Relaxed structures: SnTe

In SnTe, a fraction x of the Sn atoms was replaced by Ge. Every composition used one cell of 8 atoms with 4 of these sites, and the atoms and the lattice relaxed.

Sn3GeTe4 (Pm-3m), unstable to distortion according to a learned potential, relaxed in PBEsol (VASP):
{"group": "Pm-3m", "cell": {"a": 6.202}, "sites": [["Ge", "1a", 0, 0, 0], ["Sn", "3c", 0, 0.5, 0.5], ["Te", "1b", 0.5, 0.5, 0.5], ["Te", "3d", 0, 0, 0.5]]}

SnGe3Te4 (Pm-3m), unstable to distortion according to a learned potential, relaxed in PBEsol (VASP):
{"group": "Pm-3m", "cell": {"a": 6.008}, "sites": [["Ge", "3d", 0, 0, 0.5], ["Sn", "1b", 0.5, 0.5, 0.5], ["Te", "1a", 0, 0, 0], ["Te", "3c", 0, 0.5, 0.5]]}
